Relaxed structures: Al4As3Sb

In Al4As3Sb, a fraction x of the As atoms was replaced by P. Every composition used one cell of 8 atoms with 3 of these sites, and the atoms and the lattice relaxed.

Al4As3Sb (Amm2), relaxed in SCAN (VASP):
{"group": "Amm2", "cell": {"a": 4.099, "b": 8.204, "c": 11.595}, "sites": [["Al", "2a", 0, 0, 0.1247], ["Al", "2a", 0, 0, 0.6353], ["Al", "4e", 0.5, 0.2392, 0.8702], ["As", "2b", 0.5, 0, 0.0003], ["As", "4d", 0, 0.2495, 0.2501], ["Sb", "2b", 0.5, 0, 0.499]]}

Al4As2PSb (Pm), relaxed in PBE (VASP):
{"group": "Pm", "cell": {"a": 7.101, "b": 4.101, "c": 7.109, "beta": 109.45}, "sites": [["Al", "1a", 0.1315, 0, 0.8796], ["Al", "1a", 0.6325, 0, 0.3558], ["Al", "1b", 0.1103, 0.5, 0.3695], ["Al", "1b", 0.6253, 0.5, 0.8941], ["As", "1a", 0.001, 0, 0.5017], ["As", "1b", 0.9994, 0.5, 0.9999], ["P", "1a", 0.4994, 0, 0.9985], ["Sb", "1b", 0.5006, 0.5, 0.501]]}

Al4As2PSb (Pm), relaxed in SCAN (VASP):
{"group": "Pm", "cell": {"a": 7.035, "b": 4.06, "c": 7.043, "beta": 109.45}, "sites": [["Al", "1a", 0.1308, 0, 0.8779], ["Al", "1a", 0.631, 0, 0.3559], ["Al", "1b", 0.11, 0.5, 0.3696], ["Al", "1b", 0.6278, 0.5, 0.8956], ["As", "1a", 0.9993, 0, 0.5003], ["As", "1b", 0.001, 0.5, 0], ["P", "1a", 0.4997, 0, 0.9983], ["Sb", "1b", 0.5003, 0.5, 0.5025]]}

Al4P3Sb (Amm2), relaxed in PBEsol (GPAW):
{"group": "Amm2", "cell": {"a": 3.989, "b": 7.99, "c": 11.283}, "sites": [["Al", "2a", 0, 0, 0.1231], ["Al", "2a", 0, 0, 0.6411], ["Al", "4e", 0.5, 0.2354, 0.8682], ["P", "2b", 0.5, 0, 0.9997], ["P", "4d", 0, 0.2478, 0.2503], ["Sb", "2b", 0.5, 0, 0.4992]]}
